Trigonal Ti4S2Se3Te3 from first principles

Ti4S2Se3Te3 was derived from Mo4S2Se3Te3 (P3m1; itself made from MoSe2 by substitution) by replacing Mo by Ti.

Our DFT code relaxed the cell in PBE+D3(BJ), with our DFT code's soft PAW datasets, plane waves to 420 eV, Gaussian smearing of 0.1 eV. That geometry also served for r2SCAN+rVV10 (VASP).

Computing times, on virtual CPUs of a shared Intel Xeon (Granite Rapids) server
Method | k-points | One run
PBE+D3(BJ) (our DFT code) | 10×10×1 | 2.3 min on 1 CPU
r2SCAN+rVV10 (VASP) | 10×10×1 | not given
One run is the wall time to compute the 12-atom cell from scratch, at fixed geometry with those k-points, plus any analysis of its bands, orbitals and charges, which differs between methods.

The density of states is a broadened average over interpolated bands, and can be 20% or more from the value at the Fermi level itself. The formation energy's elemental references include the S8 molecule.

The crystal is trigonal (P3m1). Its primitive cell in extended XYZ format, in Å:
12
Lattice="3.4833 0 0 -1.7416 3.0166 0 0 0 25.503" pbc="T T T"
S 0 2.011 11.288
S 0 2.011 20.712
Se 1.742 1.006 1.225
Se 0 2.011 23.761
Se 1.742 1.006 17.828
Ti 1.742 1.006 9.982
Ti 0 2.011 2.732
Ti 1.742 1.006 22.093
Ti 0 2.011 16.321
Te 1.742 1.006 4.679
Te 0 2.011 8.025
Te 1.742 1.006 14.373

Property | PBE+D3(BJ) | r2SCAN+rVV10
Formation energy (eV/atom) | −0.918 | n/a
Volume per atom (Å³) | 22.33 | n/a
Bulk modulus (GPa) | 38 | n/a
Density of states within 0.4 eV of E_F (states/eV per atom) | 0.65 | 0.50
Shear modulus (GPa) | 11 | n/a
Highest phonon at Γ (cm⁻¹) | 363 | n/a

It has no band gap in PBE+D3(BJ), and the states at the Fermi level are mainly Ti d.

At 0 K, PBE+D3(BJ) finds no imaginary vibration at the zone centre.